Relaxed structures: BaCaCuBiO5

One point defect at a time was put into BaCaCuBiO5: Ca vacancy; Ca-on-Ba antisite. The perfect cell has 36 atoms. Its lattice was held, and the atoms relaxed.

BaCaCuBiO5 (P4mm), spin-polarized, relaxed in r2SCAN+rVV10:
{"group": "P4mm", "cell": {"a": 3.994, "c": 8.475}, "sites": [["Ba", "1b", 0.5, 0.5, 0.0057], ["Bi", "1a", 0, 0, 0.347], ["Ca", "1b", 0.5, 0.5, 0.6125], ["Cu", "1a", 0, 0, 0.789], ["O", "1a", 0, 0, 0.1021], ["O", "2c", 0, 0.5, 0.4329], ["O", "2c", 0, 0.5, 0.7876]]}

A neutral Ca vacancy in BaCaCuBiO5 (P4mm), 36-atom cell, spin-polarized, relaxed in r2SCAN:
{"group": "I4mm", "cell": {"a": 8.005, "c": 17.175}, "sites": [["Ba", "2a", 0, 0, 0.0118], ["Ba", "2a", 0, 0, 0.4946], ["Ba", "4b", 0, 0.5, 0.4912], ["Bi", "8c", 0.2477, 0.2477, 0.8253], ["Ca", "2a", 0, 0, 0.6911], ["Ca", "4b", 0, 0.5, 0.193], ["Cu", "8c", 0.2476, 0.2476, 0.1065], ["O", "8c", 0.2441, 0.2441, 0.9443], ["O", "8d", 0, 0.2444, 0.7794], ["O", "8d", 0, 0.2453, 0.6045], ["O", "8d", 0, 0.2697, 0.1025], ["O", "8d", 0, 0.2739, 0.2989]]}

A neutral Ca vacancy in BaCaCuBiO5 (P4mm), 36-atom cell, spin-polarized, relaxed in PBEsol (doubtful):
{"group": "I4mm", "cell": {"a": 7.951, "c": 17.135}, "sites": [["Ba", "2a", 0, 0, 0.0127], ["Ba", "2a", 0, 0, 0.4962], ["Ba", "4b", 0, 0.5, 0.4926], ["Bi", "8c", 0.2473, 0.2473, 0.8268], ["Ca", "2a", 0, 0, 0.6908], ["Ca", "4b", 0, 0.5, 0.1933], ["Cu", "8c", 0.2469, 0.2469, 0.1056], ["O", "8c", 0.2435, 0.2435, 0.9466], ["O", "8d", 0, 0.2441, 0.7779], ["O", "8d", 0, 0.2454, 0.6034], ["O", "8d", 0, 0.2711, 0.1022], ["O", "8d", 0, 0.2749, 0.2974]]}

A neutral Ca vacancy in BaCaCuBiO5 (P4mm), 36-atom cell, spin-polarized, relaxed in r2SCAN+rVV10:
{"group": "I4mm", "cell": {"a": 7.988, "c": 16.951}, "sites": [["Ba", "2a", 0, 0, 0.0112], ["Ba", "2a", 0, 0, 0.4914], ["Ba", "4b", 0, 0.5, 0.4896], ["Bi", "8c", 0.2466, 0.2466, 0.8257], ["Ca", "2a", 0, 0, 0.6893], ["Ca", "4b", 0, 0.5, 0.1929], ["Cu", "8c", 0.2477, 0.2477, 0.1056], ["O", "8c", 0.2415, 0.2415, 0.9461], ["O", "8d", 0, 0.2443, 0.7783], ["O", "8d", 0, 0.2452, 0.6027], ["O", "8d", 0, 0.2697, 0.1032], ["O", "8d", 0, 0.2748, 0.3019]]}

A neutral Ca-on-Ba antisite in BaCaCuBiO5 (P4mm), 36-atom cell, spin-polarized, relaxed in r2SCAN:
{"group": "I4mm", "cell": {"a": 8.005, "c": 17.175}, "sites": [["Ba", "2a", 0, 0, 0.997], ["Ba", "4b", 0, 0.5, 0.4962], ["Bi", "8c", 0.2458, 0.2458, 0.3275], ["Ca", "2a", 0, 0, 0.1914], ["Ca", "2a", 0, 0, 0.524], ["Ca", "2a", 0, 0, 0.7018], ["Ca", "4b", 0, 0.5, 0.1933], ["Cu", "8c", 0.2492, 0.2492, 0.6029], ["O", "8c", 0.2403, 0.2403, 0.4486], ["O", "8d", 0, 0.2434, 0.6053], ["O", "8d", 0, 0.2499, 0.2786], ["O", "8d", 0, 0.251, 0.1031], ["O", "8d", 0, 0.2513, 0.7871]]}

A neutral Ca-on-Ba antisite in BaCaCuBiO5 (P4mm), 36-atom cell, spin-polarized, relaxed in PBEsol:
{"group": "I4mm", "cell": {"a": 7.951, "c": 17.135}, "sites": [["Ba", "2a", 0, 0, 0.9979], ["Ba", "4b", 0, 0.5, 0.4975], ["Bi", "8c", 0.2462, 0.2462, 0.3292], ["Ca", "2a", 0, 0, 0.1922], ["Ca", "2a", 0, 0, 0.5239], ["Ca", "2a", 0, 0, 0.7017], ["Ca", "4b", 0, 0.5, 0.194], ["Cu", "8c", 0.2493, 0.2493, 0.6008], ["O", "8c", 0.242, 0.242, 0.452], ["O", "8d", 0, 0.2434, 0.6042], ["O", "8d", 0, 0.2499, 0.2778], ["O", "8d", 0, 0.251, 0.1027], ["O", "8d", 0, 0.2513, 0.7849]]}

A neutral Ca-on-Ba antisite in BaCaCuBiO5 (P4mm), 36-atom cell, spin-polarized, relaxed in r2SCAN+rVV10:
{"group": "I4mm", "cell": {"a": 7.988, "c": 16.951}, "sites": [["Ba", "2a", 0, 0, 0.9934], ["Ba", "4b", 0, 0.5, 0.4944], ["Bi", "8c", 0.2432, 0.2432, 0.3286], ["Ca", "2a", 0, 0, 0.1889], ["Ca", "2a", 0, 0, 0.5215], ["Ca", "2a", 0, 0, 0.703], ["Ca", "4b", 0, 0.5, 0.1929], ["Cu", "8c", 0.2489, 0.2489, 0.6015], ["O", "8c", 0.2317, 0.2317, 0.4515], ["O", "8d", 0, 0.2439, 0.6071], ["O", "8d", 0, 0.2493, 0.2757], ["O", "8d", 0, 0.2503, 0.0999], ["O", "8d", 0, 0.2521, 0.7917]]}
